SrAl2Se4 (I422)

SrAl2Se4 was derived from CaAl2Se4 (I422) by replacing Ca by Sr.

Structure relaxed by r2SCAN in the program VASP. Also run on that structure: the hybrid HSE06 (VASP). Relaxed separately: PBEsol (VASP).

Computing times, on virtual CPUs of a shared Intel Xeon server
Method | k-points | One run
r2SCAN (VASP) | 5×5×5 | not given
PBEsol (VASP) | 5×5×5 | not given
rSCAN (GPAW) | 5×5×5 | 2.4 min on 2 CPUs
TASK (GPAW) | 5×5×5 | 96 s on 2 CPUs
PBE0 (VASP) | 3×3×3 | not given
HSE06 (VASP) | 3×3×3 | not given
HSE06+BSE (VASP) | 6×6×6 | not given
One run is the wall time to compute the 7-atom cell from scratch, at fixed geometry with those k-points, plus any analysis of its bands, orbitals and charges, which differs between methods. The time of a method with +BSE in its name includes its semilocal bands and screening, but not the run whose gap it borrows.

For the thermal conductivity, force constants were fitted to randomly displaced supercells, with k-meshes of their own, for the phonons' Boltzmann equation with three-phonon, four-phonon and isotope scattering. The crystal is perfect, ordered and at its 0 K volume, and conduction and scattering by electrons are left out. With r2SCAN or PBEsol, half of about 90 measured crystals came within a fifth and nine in ten within a factor of 2, not counting the softest and most anharmonic, for which no value is given. Heat that tunnels between modes is added, by Wigner's formula. Where no program gave Born charges under r2SCAN, PBEsol's were used, which in eleven tests changed a value by up to 4%. A learned potential lacks long-range dipole forces, and is typically 10 to 25% from DFT.

The crystal is tetragonal (I422). Its primitive cell in extended XYZ format, in Å:
7
Lattice="-3.9155 3.9155 3.0881 3.9155 -3.9155 3.0881 3.9155 3.9155 -3.0881" pbc="T T T"
Al 0 3.915 0
Al 3.915 0 0
Sr 0 0 0
Se 1.296 5.211 1.544
Se 2.62 1.296 1.544
Se -1.296 2.62 1.544
Se 5.211 -1.296 1.544

Property | r2SCAN | HSE06 | PBEsol
Band gap (eV) | 3.65 | 4.03 | 2.92
Formation energy (eV/atom) | −1.465 | n/a | −1.235
Volume per atom (Å³) | 27.05 | n/a | 25.98
Mean lattice thermal conductivity at 300 K (W/(m K)) | 2.20 | n/a | 2.03

In r2SCAN the gap is indirect; the valence edge is mainly Se p. Excitons were added by the Bethe-Salpeter equation (HSE06+BSE, in VASP), on PBEsol bands moved rigidly to the gap of HSE06. The equation's k-mesh and limited bands can put its refractive index 5% off, or 10% near the absorption edge. HSE06's gap is often 1 to 3 eV too narrow in a wide-gap crystal, and about 1 eV in a thin film, which puts the excitons too low by as much, and an index up to 15% too high. In HSE06+BSE, the mean refractive index at 589 nm is 2.56.

A sample of this composition has been made, with a cell that fits Cccm (Klee et al., 1978).

At 0 K, r2SCAN finds no imaginary vibration at the zone centre.